Relaxed structures: SnSe

The amount of Sb in SnSe was varied, by putting it in place of one Se atom in cells of 32, 16 and 8 atoms. In each cell the atoms and the lattice relaxed.

SnSe (Fm-3m), relaxed in revPBE (ABINIT):
{"group": "Fm-3m", "cell": {"a": 6.105}, "sites": [["Se", "4b", 0, 0, 0.5], ["Sn", "4a", 0, 0, 0]]}

Sb substituting for Se in SnSe (Fm-3m), 6.25% Sb, relaxed in PBE (GPAW) (doubtful: the k-mesh, or the interpolation on it, may be too coarse):
{"group": "Im-3m", "cell": {"a": 12.104}, "sites": [["Sb", "2a", 0, 0, 0], ["Se", "6b", 0, 0, 0.5], ["Se", "24h", 0, 0.2504, 0.2504], ["Sn", "8c", 0.25, 0.25, 0.25], ["Sn", "12d", 0, 0.25, 0.5], ["Sn", "12e", 0, 0, 0.2504]]}

Sb substituting for Se in SnSe (Fm-3m), 12.5% Sb, relaxed in PBE (GPAW) (doubtful: the k-mesh, or the interpolation on it, may be too coarse):
{"group": "Fm-3m", "cell": {"a": 12.099}, "sites": [["Sb", "4b", 0, 0, 0.5], ["Se", "4a", 0, 0, 0], ["Se", "24d", 0, 0.25, 0.25], ["Sn", "8c", 0.25, 0.25, 0.25], ["Sn", "24e", 0, 0, 0.2487]]}

Sb substituting for Se in SnSe (Fm-3m), 25% Sb, relaxed in PBE (GPAW) (doubtful: the k-mesh, or the interpolation on it, may be too coarse):
{"group": "Pm-3m", "cell": {"a": 6.091}, "sites": [["Sb", "1b", 0.5, 0.5, 0.5], ["Se", "3d", 0, 0, 0.5], ["Sn", "1a", 0, 0, 0], ["Sn", "3c", 0, 0.5, 0.5]]}

Sb substituting for Se in SnSe (Fm-3m), 25% Sb, relaxed in revPBE (ABINIT) (doubtful: the k-mesh, or the interpolation on it, may be too coarse):
{"group": "Pm-3m", "cell": {"a": 6.149}, "sites": [["Sb", "1b", 0.5, 0.5, 0.5], ["Se", "3d", 0, 0, 0.5], ["Sn", "1a", 0, 0, 0], ["Sn", "3c", 0, 0.5, 0.5]]}

Sb substituting for Se in SnSe (Fm-3m), 25% Sb, relaxed in SCAN (GPAW) (doubtful: the k-mesh, or the interpolation on it, may be too coarse):
{"group": "Pm-3m", "cell": {"a": 6.045}, "sites": [["Sb", "1b", 0.5, 0.5, 0.5], ["Se", "3d", 0, 0, 0.5], ["Sn", "1a", 0, 0, 0], ["Sn", "3c", 0, 0.5, 0.5]]}
